Monoclinic Hf2TiVTe8 from first principles

Hf2TiVTe8 was modelled from Zr2TiVTe8 (C2/m; itself made from ZrTe2 by substitution) by replacing Zr by Hf.

r2SCAN+D3(BJ): meta-GGA DFT (VASP), gave the structure
rev-vdW-DF2: plane-wave DFT (VASP), relaxed for itself
v2-sregTM: meta-GGA DFT (VASP), at the r2SCAN+D3(BJ) geometry

Computing times, on virtual CPUs of a shared Intel Xeon server
Method | k-points | One run
r2SCAN+D3(BJ) (VASP) | 8×5×8 | not given
rev-vdW-DF2 (VASP) | 8×5×8 | not given
v2-sregTM (VASP) | 8×5×8 | not given
HSE06+D3(BJ) (VASP) | 4×3×4 | not given
PBEsol+DMFT (w2dynamics) | 10×6×10 | 25 min on 16 CPUs
One run is the wall time to compute the 12-atom cell from scratch, at fixed geometry with those k-points, plus any analysis of its bands, orbitals and charges, which differs between methods. DMFT's k-points and times are for primitive cells, which can have fewer atoms, and one run covers its bands and all the iterations of its loop.

r2SCAN+D3(BJ) tends to overstate a metal's moments. v2-sregTM is a simplified and regularised form of Tao and Mo's meta-GGA. The density of states is a broadened average over interpolated bands, and can be 20% or more from the value at the Fermi level itself. The spins were started parallel, and another order may lie lower.

data_Hf2TiVTe8
_symmetry_space_group_name_H-M 'C2/m'
_symmetry_Int_Tables_number 12
_cell_length_a 27.174
_cell_length_b 3.852
_cell_length_c 6.718
_cell_angle_alpha 90
_cell_angle_beta 104.27
_cell_angle_gamma 90
loop_
_atom_site_label
_atom_site_fract_x
_atom_site_fract_y
_atom_site_fract_z
Ti1 0 0 0
V1 0 0.5 0.5
Hf1 0.2498 0 0.2498
Te1 0.3178 0 0.6499
Te2 0.0617 0 0.3975
Te3 0.8177 0 0.1505
Te4 0.4376 0 0.1046

Property | r2SCAN+D3(BJ) | rev-vdW-DF2 | v2-sregTM
Formation energy (eV/atom) | −0.794 | −0.648 | n/a
Spin moment per atom (μB) | 0.13 | 0.11 | 0.12
Volume per atom (Å³) | 28.39 | 27.67 | n/a
Density of states within 0.4 eV of E_F (states/eV per atom) | 0.37 | 0.49 | 0.42

It has no band gap in r2SCAN+D3(BJ), and the states at the Fermi level are mainly V d and Te p. Dynamical mean-field theory (PBEsol+DMFT in w2dynamics; U = 3.7 eV and J = 0.57 eV on Ti d; U = 4.9 eV and J = 0.64 eV on V d; a static U of 2 eV on Te p) describes the paramagnet at 600 K. Such results depend on U and J, and some true Mott insulators stay metals. The paramagnet is a metal whose quasiparticles are damped, so its mass enhancement is rough. It has a mass enhancement of 2.6 and unscreened d moments of up to 1.8 μB.